Relaxed structures: In5P3As2

One point defect at a time was put into In5P3As2: As vacancy (site 2 of 2); In vacancy (site 3 of 5); H interstitial. The perfect cell has 30 atoms. Its lattice was held, and the atoms relaxed.

A neutral As vacancy (site 2 of 2) in In5P3As2 (Cm), 30-atom cell, spin-polarized, relaxed in PBEsol (VASP):
29
Lattice="0 7.3036 0 6.3251 -3.6518 0 -2.1084 -1.2173 -17.2033" pbc="T T T"
P 2.11 -1.255 -14.664
P 0.008 2.439 -14.679
P 4.185 2.455 -14.664
In 4.216 -2.435 -13.802
In 2.096 1.212 -13.842
In -0.011 4.861 -13.842
P 2.104 1.2 -11.252
P -0.017 4.873 -11.252
P 4.22 -2.433 -11.221
In 0 -0.005 -10.401
In 4.212 0.002 -10.401
In 2.095 3.644 -10.435
As 2.097 3.645 -7.763
As 0.006 -0.005 -7.737
As 4.215 0.007 -7.737
In 2.117 -1.231 -6.798
In -0.008 2.43 -6.787
In 4.209 2.449 -6.798
P 2.086 -1.219 -4.221
P 0.004 2.437 -4.203
P 4.204 2.416 -4.221
In 4.203 -2.442 -3.517
In 2.103 1.206 -3.324
In -0.013 4.87 -3.324
As 2.164 1.183 -0.715
As -0.002 4.934 -0.715
In 6.014 -3.374 -0.051
In 4.302 -0.408 -0.051
In 2.44 3.844 -0.077

A neutral In vacancy (site 3 of 5) in In5P3As2 (Cm), 30-atom cell, spin-polarized, relaxed in PBEsol (VASP):
29
Lattice="0 7.3036 0 6.3251 -3.6518 0 -2.1084 -1.2173 -17.2033" pbc="T T T"
In 2.105 -1.219 -17.082
In 0.007 2.432 -17.064
In 4.218 2.442 -17.064
P 2.103 -1.22 -14.522
P 0.007 2.431 -14.509
P 4.217 2.442 -14.509
In 4.215 -2.415 -13.62
In 2.124 1.206 -13.62
In -0.012 4.862 -13.62
P 4.213 -2.29 -11.076
P 2.232 1.142 -11.076
P -0.124 4.798 -11.077
In -0.005 -0.001 -10.449
In 2.105 3.648 -10.449
As 4.214 -0.002 -8.282
As -0.003 -0.002 -7.77
As 2.105 3.65 -7.77
In 2.228 -1.148 -6.949
In 4.214 2.29 -6.949
In -0.126 2.504 -6.949
P 2.124 -1.208 -4.357
P -0.013 2.447 -4.356
P 4.221 2.417 -4.356
In 4.219 -2.44 -3.517
In 2.104 1.222 -3.517
In 0.008 4.874 -3.506
As 4.22 -2.44 -0.852
As 2.105 1.222 -0.852
As 0.008 4.874 -0.837

A neutral H interstitial in In5P3As2 (Cm), 30-atom cell, relaxed in PBEsol (VASP):
31
Lattice="0 7.3036 0 6.3251 -3.6518 0 -2.1084 -1.2173 -17.2033" pbc="T T T"
In 2.092 -1.243 -17.192
In -0.014 2.433 -17.125
In 4.204 2.426 -17.129
P 2.088 -1.265 -14.656
P -0.017 2.415 -14.576
P 4.196 2.412 -14.58
In 2.089 1.152 -13.879
In 4.185 -2.448 -13.823
In -0.007 4.857 -13.817
P 4.24 -2.383 -11.261
P 2.095 0.796 -11.343
P -0.049 4.924 -11.256
H 2.102 2.214 -10.909
In -0.1 -0.023 -10.352
In 4.292 -0.027 -10.36
In 2.095 4.168 -10.233
As 4.178 0.033 -7.753
As 0.001 0.037 -7.745
As 2.091 3.691 -7.692
In 2.091 -1.178 -6.767
In -0.048 2.474 -6.819
In 4.229 2.466 -6.823
P -0.014 2.461 -4.283
P 4.201 2.451 -4.287
P 2.098 -1.183 -4.24
In 4.21 -2.423 -3.491
In 2.09 1.254 -3.471
In -0.014 4.893 -3.478
As 4.205 -2.465 -0.87
As -0.01 4.865 -0.853
As 2.087 1.221 -0.848
